Relaxed structures: Ga4PAsSb2

Films of Ga4PAsSb2 with (010) faces were cut to different thicknesses. Each has the bulk's composition, and bare surfaces. Indices refer to the conventional cell of the ordered crystal (Cm). The in-plane lattice was held at the bulk's, and all atoms relaxed.

Ga4PAsSb2 (Cm), relaxed in PBEsol (VASP):
{"group": "Cm", "cell": {"a": 13.63, "b": 4.126, "c": 7.14, "beta": 100.11}, "sites": [["As", "2a", 0.0642, 0.5, 0.1987], ["Ga", "2a", 0.0101, 0, 0.0182], ["Ga", "2a", 0.2476, 0.5, 0.2697], ["Ga", "2a", 0.2565, 0, 0.7268], ["Ga", "2a", 0.4863, 0, 0.4845], ["P", "2a", 0.3096, 0, 0.429], ["Sb", "2a", 0.0609, 0, 0.6811], ["Sb", "2a", 0.3148, 0.5, 0.942]]}

The (010) surface of Ga4PAsSb2 (Cm), 4.1 Å film, relaxed in PBEsol (VASP):
16
Lattice="7.1402 -0.0001 0 -2.3931 13.4182 0 0 0 15.063" pbc="T T F"
Sb 1.037 5.649 6.021
Sb -1.405 9.143 6.016
As 3.329 12.533 6.371
P 3.413 2.351 6.548
Ga -1.08 6.773 7.112
Ga 3.654 10.263 7.194
Ga 1.477 3.389 7.311
Ga 3.806 0.217 7.412
Ga 2.609 6.926 7.651
Ga 0.281 10.098 7.752
Ga 4.851 3.554 7.869
Ga 0.117 0.064 7.951
P 2.216 9.06 8.515
As 4.526 5.824 8.692
Sb -0.208 2.434 9.047
Sb -0.16 12.358 9.042

The (010) surface of Ga4PAsSb2 (Cm), 6.2 Å film, relaxed in PBEsol (VASP):
24
Lattice="7.1402 -0.0001 0 -2.3931 13.4182 0 0 0 17.1261" pbc="T T F"
Sb 1.349 5.94 6.153
Sb -1.28 9.265 6.157
As 3.436 12.548 6.291
P 3.708 2.532 6.421
Ga 3.761 0.253 6.904
Ga 1.614 3.424 6.875
Ga -1.043 6.757 6.891
Ga 3.523 10.208 6.963
Sb -0.122 2.346 8.563
Ga 4.511 3.253 8.563
As 4.6 5.763 8.563
Ga 2.288 6.71 8.563
P 2.16 9.121 8.563
Ga -0.16 9.777 8.563
Sb -0.265 12.437 8.563
Ga 4.293 13.111 8.563
Ga 3.761 0.253 10.222
Ga -1.043 6.757 10.235
Ga 3.523 10.208 10.163
Ga 1.614 3.424 10.251
P 3.708 2.532 10.705
As 3.436 12.548 10.836
Sb 1.349 5.94 10.973
Sb -1.28 9.265 10.969

The (010) surface of Ga4PAsSb2 (Cm), 8.3 Å film, relaxed in PBEsol (VASP):
32
Lattice="7.1402 -0.0001 0 -2.3931 13.4182 0 0 0 19.1891" pbc="T T F"
Sb 1.286 5.933 6.085
Sb -1.251 9.236 6.139
As 3.489 12.555 6.268
P 3.674 2.551 6.434
Ga 1.597 3.461 6.944
Ga 3.855 0.29 6.982
Ga -1.024 6.772 7.027
Ga 3.643 10.268 7.086
Ga 2.325 6.775 8.399
Ga 0.02 9.866 8.405
Ga 4.481 13.206 8.43
Ga 4.505 3.297 8.521
Sb -0.126 2.41 8.603
As 4.58 5.777 8.646
P 2.28 9.161 8.639
Sb -0.123 12.495 8.631
P 3.476 2.452 10.55
As 3.383 12.486 10.543
Sb 1.074 5.786 10.558
Sb -1.323 9.119 10.587
Ga 3.309 10.006 10.668
Ga 3.521 0.066 10.79
Ga 1.217 3.156 10.784
Ga 5.677 6.497 10.759
Ga 4.839 3.559 12.103
Ga 0.173 0.063 12.163
Ga 2.659 7 12.207
Ga 0.4 10.17 12.245
P 2.477 9.26 12.755
As 4.685 5.846 12.922
Sb -0.055 2.526 13.05
Sb 0.089 12.642 13.104

The (010) surface of Ga4PAsSb2 (Cm), 10.3 Å film, relaxed in PBEsol (VASP):
40
Lattice="7.1402 -0.0001 0 -2.3931 13.4182 0 0 0 21.2521" pbc="T T F"
Sb 1.335 5.961 6.104
Sb -1.253 9.255 6.144
As 3.526 12.586 6.329
P 3.744 2.595 6.487
Ga 1.649 3.483 6.922
Ga 3.881 0.326 6.962
Ga -0.998 6.784 6.985
Ga 3.641 10.283 7.094
Ga 2.352 6.782 8.436
Ga -0.009 9.865 8.434
Sb -0.087 2.41 8.542
Sb -0.133 12.494 8.528
Ga 4.478 13.202 8.527
Ga 4.563 3.313 8.597
As 4.614 5.786 8.597
P 2.257 9.164 8.623
Ga 3.524 0.088 10.626
P 3.569 2.477 10.626
Ga 1.326 3.219 10.626
Sb 1.179 5.855 10.626
Ga 5.77 6.553 10.626
Sb -1.33 9.174 10.626
Ga 3.266 10.003 10.626
As 3.368 12.481 10.626
P 2.257 9.164 12.63
Sb -0.087 2.41 12.71
Ga 4.563 3.313 12.656
As 4.614 5.786 12.655
Sb -0.133 12.494 12.724
Ga 4.478 13.202 12.725
Ga 2.352 6.782 12.816
Ga -0.009 9.865 12.818
Ga 3.641 10.283 14.158
Ga 3.881 0.326 14.291
Ga 1.649 3.483 14.33
Ga -0.998 6.784 14.267
P 3.744 2.595 14.766
As 3.526 12.586 14.923
Sb 1.335 5.961 15.148
Sb -1.253 9.255 15.108
